Relaxed structures: Mg2CdZnS4

Biaxial strain was applied to Mg2CdZnS4 in the (0001) plane. Positive strain is tensile. Indices refer to the conventional cell of the ordered crystal (P3m1). The atoms and the rest of the lattice relaxed, so that the only stress is the imposed one.

Mg2CdZnS4 (P3m1), relaxed in HSE06 (VASP):
{"group": "P3m1", "cell": {"a": 4.001, "c": 26.137}, "sites": [["Cd", "1b", "1/3", "2/3", 0.3791], ["Cd", "1b", "1/3", "2/3", 0.8714], ["Mg", "1a", 0, 0, 0.124], ["Mg", "1c", "2/3", "1/3", 0.2479], ["Mg", "1c", "2/3", "1/3", 0.5066], ["Mg", "1c", "2/3", "1/3", 0.9991], ["S", "1a", 0, 0, 0.2175], ["S", "1a", 0, 0, 0.7181], ["S", "1b", "1/3", "2/3", 0.4763], ["S", "1b", "1/3", "2/3", 0.9687], ["S", "1c", "2/3", "1/3", 0.0928], ["S", "1c", "2/3", "1/3", 0.3415], ["S", "1c", "2/3", "1/3", 0.6005], ["S", "1c", "2/3", "1/3", 0.8342], ["Zn", "1a", 0, 0, 0.628], ["Zn", "1c", "2/3", "1/3", 0.7444]]}

Mg2CdZnS4 (P3m1), relaxed in PBEsol (VASP):
{"group": "P3m1", "cell": {"a": 3.974, "c": 25.998}, "sites": [["Cd", "1b", "1/3", "2/3", 0.3802], ["Cd", "1b", "1/3", "2/3", 0.8701], ["Mg", "1a", 0, 0, 0.1238], ["Mg", "1c", "2/3", "1/3", 0.2488], ["Mg", "1c", "2/3", "1/3", 0.5076], ["Mg", "1c", "2/3", "1/3", 0.9978], ["S", "1a", 0, 0, 0.2176], ["S", "1a", 0, 0, 0.7183], ["S", "1b", "1/3", "2/3", 0.4769], ["S", "1b", "1/3", "2/3", 0.9669], ["S", "1c", "2/3", "1/3", 0.0919], ["S", "1c", "2/3", "1/3", 0.3426], ["S", "1c", "2/3", "1/3", 0.6019], ["S", "1c", "2/3", "1/3", 0.8331], ["Zn", "1a", 0, 0, 0.6286], ["Zn", "1c", "2/3", "1/3", 0.7438]]}

Mg2CdZnS4 (P3m1), relaxed in r2SCAN (VASP):
{"group": "P3m1", "cell": {"a": 3.989, "c": 26.118}, "sites": [["Cd", "1b", "1/3", "2/3", 0.3798], ["Cd", "1b", "1/3", "2/3", 0.871], ["Mg", "1a", 0, 0, 0.1239], ["Mg", "1c", "2/3", "1/3", 0.2481], ["Mg", "1c", "2/3", "1/3", 0.5073], ["Mg", "1c", "2/3", "1/3", 0.9987], ["S", "1a", 0, 0, 0.2173], ["S", "1a", 0, 0, 0.718], ["S", "1b", "1/3", "2/3", 0.4769], ["S", "1b", "1/3", "2/3", 0.9682], ["S", "1c", "2/3", "1/3", 0.0924], ["S", "1c", "2/3", "1/3", 0.3415], ["S", "1c", "2/3", "1/3", 0.6012], ["S", "1c", "2/3", "1/3", 0.8333], ["Zn", "1a", 0, 0, 0.6285], ["Zn", "1c", "2/3", "1/3", 0.7441]]}

Mg2CdZnS4 (P3m1), -1.2% biaxial strain in the (0001) plane, relaxed in HSE06 (VASP):
{"group": "P3m1", "cell": {"a": 3.953, "c": 26.381}, "sites": [["Cd", "1b", "1/3", "2/3", 0.3799], ["Cd", "1b", "1/3", "2/3", 0.8719], ["Mg", "1a", 0, 0, 0.1244], ["Mg", "1c", "2/3", "1/3", 0.2485], ["Mg", "1c", "2/3", "1/3", 0.5073], ["Mg", "1c", "2/3", "1/3", 0.9995], ["S", "1a", 0, 0, 0.2169], ["S", "1a", 0, 0, 0.7175], ["S", "1b", "1/3", "2/3", 0.476], ["S", "1b", "1/3", "2/3", 0.968], ["S", "1c", "2/3", "1/3", 0.0922], ["S", "1c", "2/3", "1/3", 0.341], ["S", "1c", "2/3", "1/3", 0.6002], ["S", "1c", "2/3", "1/3", 0.8335], ["Zn", "1a", 0, 0, 0.6285], ["Zn", "1c", "2/3", "1/3", 0.7447]]}

Mg2CdZnS4 (P3m1), -1.2% biaxial strain in the (0001) plane, relaxed in PBEsol (VASP):
{"group": "P3m1", "cell": {"a": 3.926, "c": 26.261}, "sites": [["Cd", "1b", "1/3", "2/3", 0.3811], ["Cd", "1b", "1/3", "2/3", 0.8707], ["Mg", "1a", 0, 0, 0.1242], ["Mg", "1c", "2/3", "1/3", 0.2494], ["Mg", "1c", "2/3", "1/3", 0.5084], ["Mg", "1c", "2/3", "1/3", 0.9983], ["S", "1a", 0, 0, 0.217], ["S", "1a", 0, 0, 0.7177], ["S", "1b", "1/3", "2/3", 0.4765], ["S", "1b", "1/3", "2/3", 0.9661], ["S", "1c", "2/3", "1/3", 0.0912], ["S", "1c", "2/3", "1/3", 0.3422], ["S", "1c", "2/3", "1/3", 0.6016], ["S", "1c", "2/3", "1/3", 0.8323], ["Zn", "1a", 0, 0, 0.6291], ["Zn", "1c", "2/3", "1/3", 0.7442]]}

Mg2CdZnS4 (P3m1), -1.2% biaxial strain in the (0001) plane, relaxed in r2SCAN (VASP):
{"group": "P3m1", "cell": {"a": 3.941, "c": 26.363}, "sites": [["Cd", "1b", "1/3", "2/3", 0.3806], ["Cd", "1b", "1/3", "2/3", 0.8715], ["Mg", "1a", 0, 0, 0.1243], ["Mg", "1c", "2/3", "1/3", 0.2486], ["Mg", "1c", "2/3", "1/3", 0.5081], ["Mg", "1c", "2/3", "1/3", 0.9991], ["S", "1a", 0, 0, 0.2167], ["S", "1a", 0, 0, 0.7175], ["S", "1b", "1/3", "2/3", 0.4766], ["S", "1b", "1/3", "2/3", 0.9675], ["S", "1c", "2/3", "1/3", 0.0918], ["S", "1c", "2/3", "1/3", 0.341], ["S", "1c", "2/3", "1/3", 0.6009], ["S", "1c", "2/3", "1/3", 0.8325], ["Zn", "1a", 0, 0, 0.629], ["Zn", "1c", "2/3", "1/3", 0.7442]]}

Mg2CdZnS4 (P3m1), +1.2% biaxial strain in the (0001) plane, relaxed in HSE06 (VASP):
{"group": "P3m1", "cell": {"a": 4.049, "c": 25.887}, "sites": [["Cd", "1b", "1/3", "2/3", 0.3783], ["Cd", "1b", "1/3", "2/3", 0.8708], ["Mg", "1a", 0, 0, 0.1237], ["Mg", "1c", "2/3", "1/3", 0.2474], ["Mg", "1c", "2/3", "1/3", 0.5058], ["Mg", "1c", "2/3", "1/3", 0.9986], ["S", "1a", 0, 0, 0.218], ["S", "1a", 0, 0, 0.7186], ["S", "1b", "1/3", "2/3", 0.4767], ["S", "1b", "1/3", "2/3", 0.9693], ["S", "1c", "2/3", "1/3", 0.0934], ["S", "1c", "2/3", "1/3", 0.3419], ["S", "1c", "2/3", "1/3", 0.6007], ["S", "1c", "2/3", "1/3", 0.835], ["Zn", "1a", 0, 0, 0.6276], ["Zn", "1c", "2/3", "1/3", 0.7441]]}

Mg2CdZnS4 (P3m1), +1.2% biaxial strain in the (0001) plane, relaxed in PBEsol (VASP):
{"group": "P3m1", "cell": {"a": 4.022, "c": 25.736}, "sites": [["Cd", "1b", "1/3", "2/3", 0.3794], ["Cd", "1b", "1/3", "2/3", 0.8696], ["Mg", "1a", 0, 0, 0.1234], ["Mg", "1c", "2/3", "1/3", 0.2481], ["Mg", "1c", "2/3", "1/3", 0.5068], ["Mg", "1c", "2/3", "1/3", 0.9974], ["S", "1a", 0, 0, 0.2182], ["S", "1a", 0, 0, 0.7188], ["S", "1b", "1/3", "2/3", 0.4773], ["S", "1b", "1/3", "2/3", 0.9676], ["S", "1c", "2/3", "1/3", 0.0926], ["S", "1c", "2/3", "1/3", 0.3431], ["S", "1c", "2/3", "1/3", 0.6022], ["S", "1c", "2/3", "1/3", 0.8339], ["Zn", "1a", 0, 0, 0.6282], ["Zn", "1c", "2/3", "1/3", 0.7435]]}

Mg2CdZnS4 (P3m1), +1.2% biaxial strain in the (0001) plane, relaxed in r2SCAN (VASP):
{"group": "P3m1", "cell": {"a": 4.037, "c": 25.87}, "sites": [["Cd", "1b", "1/3", "2/3", 0.379], ["Cd", "1b", "1/3", "2/3", 0.8704], ["Mg", "1a", 0, 0, 0.1236], ["Mg", "1c", "2/3", "1/3", 0.2475], ["Mg", "1c", "2/3", "1/3", 0.5065], ["Mg", "1c", "2/3", "1/3", 0.9983], ["S", "1a", 0, 0, 0.2179], ["S", "1a", 0, 0, 0.7185], ["S", "1b", "1/3", "2/3", 0.4773], ["S", "1b", "1/3", "2/3", 0.9688], ["S", "1c", "2/3", "1/3", 0.0931], ["S", "1c", "2/3", "1/3", 0.3419], ["S", "1c", "2/3", "1/3", 0.6014], ["S", "1c", "2/3", "1/3", 0.834], ["Zn", "1a", 0, 0, 0.628], ["Zn", "1c", "2/3", "1/3", 0.7437]]}

Mg2CdZnS4 (P3m1), +2.4% biaxial strain in the (0001) plane, relaxed in HSE06 (VASP):
{"group": "P3m1", "cell": {"a": 4.097, "c": 25.639}, "sites": [["Cd", "1b", "1/3", "2/3", 0.3775], ["Cd", "1b", "1/3", "2/3", 0.8703], ["Mg", "1a", 0, 0, 0.1233], ["Mg", "1c", "2/3", "1/3", 0.2467], ["Mg", "1c", "2/3", "1/3", 0.5051], ["Mg", "1c", "2/3", "1/3", 0.9983], ["S", "1a", 0, 0, 0.2186], ["S", "1a", 0, 0, 0.7191], ["S", "1b", "1/3", "2/3", 0.477], ["S", "1b", "1/3", "2/3", 0.97], ["S", "1c", "2/3", "1/3", 0.094], ["S", "1c", "2/3", "1/3", 0.3423], ["S", "1c", "2/3", "1/3", 0.601], ["S", "1c", "2/3", "1/3", 0.8357], ["Zn", "1a", 0, 0, 0.6272], ["Zn", "1c", "2/3", "1/3", 0.7438]]}

Mg2CdZnS4 (P3m1), +2.4% biaxial strain in the (0001) plane, relaxed in PBEsol (VASP):
{"group": "P3m1", "cell": {"a": 4.069, "c": 25.472}, "sites": [["Cd", "1b", "1/3", "2/3", 0.3785], ["Cd", "1b", "1/3", "2/3", 0.8692], ["Mg", "1a", 0, 0, 0.123], ["Mg", "1c", "2/3", "1/3", 0.2474], ["Mg", "1c", "2/3", "1/3", 0.5059], ["Mg", "1c", "2/3", "1/3", 0.997], ["S", "1a", 0, 0, 0.2188], ["S", "1a", 0, 0, 0.7194], ["S", "1b", "1/3", "2/3", 0.4776], ["S", "1b", "1/3", "2/3", 0.9684], ["S", "1c", "2/3", "1/3", 0.0933], ["S", "1c", "2/3", "1/3", 0.3435], ["S", "1c", "2/3", "1/3", 0.6024], ["S", "1c", "2/3", "1/3", 0.8347], ["Zn", "1a", 0, 0, 0.6277], ["Zn", "1c", "2/3", "1/3", 0.7433]]}

Mg2CdZnS4 (P3m1), +2.4% biaxial strain in the (0001) plane, relaxed in r2SCAN (VASP):
{"group": "P3m1", "cell": {"a": 4.085, "c": 25.625}, "sites": [["Cd", "1b", "1/3", "2/3", 0.3782], ["Cd", "1b", "1/3", "2/3", 0.8698], ["Mg", "1a", 0, 0, 0.1232], ["Mg", "1c", "2/3", "1/3", 0.2469], ["Mg", "1c", "2/3", "1/3", 0.5059], ["Mg", "1c", "2/3", "1/3", 0.9978], ["S", "1a", 0, 0, 0.2185], ["S", "1a", 0, 0, 0.7191], ["S", "1b", "1/3", "2/3", 0.4777], ["S", "1b", "1/3", "2/3", 0.9693], ["S", "1c", "2/3", "1/3", 0.0936], ["S", "1c", "2/3", "1/3", 0.3424], ["S", "1c", "2/3", "1/3", 0.6018], ["S", "1c", "2/3", "1/3", 0.8347], ["Zn", "1a", 0, 0, 0.6278], ["Zn", "1c", "2/3", "1/3", 0.7434]]}

Mg2CdZnS4 (P3m1), +2.4% biaxial strain in the (0001) plane, other dimensions held, relaxed in HSE06 (VASP):
{"group": "P3m1", "cell": {"a": 4.097, "c": 26.137}, "sites": [["Cd", "1b", "1/3", "2/3", 0.3781], ["Cd", "1b", "1/3", "2/3", 0.8706], ["Mg", "1a", 0, 0, 0.1236], ["Mg", "1c", "2/3", "1/3", 0.2475], ["Mg", "1c", "2/3", "1/3", 0.5058], ["Mg", "1c", "2/3", "1/3", 0.9985], ["S", "1a", 0, 0, 0.218], ["S", "1a", 0, 0, 0.7187], ["S", "1b", "1/3", "2/3", 0.4765], ["S", "1b", "1/3", "2/3", 0.9691], ["S", "1c", "2/3", "1/3", 0.0933], ["S", "1c", "2/3", "1/3", 0.3421], ["S", "1c", "2/3", "1/3", 0.6008], ["S", "1c", "2/3", "1/3", 0.8352], ["Zn", "1a", 0, 0, 0.6279], ["Zn", "1c", "2/3", "1/3", 0.7444]]}

Mg2CdZnS4 (P3m1), +2.4% biaxial strain in the (0001) plane, other dimensions held, relaxed in PBEsol (VASP):
{"group": "P3m1", "cell": {"a": 4.069, "c": 25.998}, "sites": [["Cd", "1b", "1/3", "2/3", 0.3792], ["Cd", "1b", "1/3", "2/3", 0.8693], ["Mg", "1a", 0, 0, 0.1234], ["Mg", "1c", "2/3", "1/3", 0.2483], ["Mg", "1c", "2/3", "1/3", 0.5067], ["Mg", "1c", "2/3", "1/3", 0.9972], ["S", "1a", 0, 0, 0.2182], ["S", "1a", 0, 0, 0.7189], ["S", "1b", "1/3", "2/3", 0.4771], ["S", "1b", "1/3", "2/3", 0.9673], ["S", "1c", "2/3", "1/3", 0.0925], ["S", "1c", "2/3", "1/3", 0.3433], ["S", "1c", "2/3", "1/3", 0.6022], ["S", "1c", "2/3", "1/3", 0.8341], ["Zn", "1a", 0, 0, 0.6285], ["Zn", "1c", "2/3", "1/3", 0.7439]]}

Mg2CdZnS4 (P3m1), +2.4% biaxial strain in the (0001) plane, other dimensions held, relaxed in r2SCAN (VASP):
{"group": "P3m1", "cell": {"a": 4.085, "c": 26.12}, "sites": [["Cd", "1b", "1/3", "2/3", 0.3787], ["Cd", "1b", "1/3", "2/3", 0.8701], ["Mg", "1a", 0, 0, 0.1234], ["Mg", "1c", "2/3", "1/3", 0.2476], ["Mg", "1c", "2/3", "1/3", 0.5065], ["Mg", "1c", "2/3", "1/3", 0.998], ["S", "1a", 0, 0, 0.2179], ["S", "1a", 0, 0, 0.7187], ["S", "1b", "1/3", "2/3", 0.4771], ["S", "1b", "1/3", "2/3", 0.9685], ["S", "1c", "2/3", "1/3", 0.0928], ["S", "1c", "2/3", "1/3", 0.3421], ["S", "1c", "2/3", "1/3", 0.6015], ["S", "1c", "2/3", "1/3", 0.8343], ["Zn", "1a", 0, 0, 0.6284], ["Zn", "1c", "2/3", "1/3", 0.7442]]}
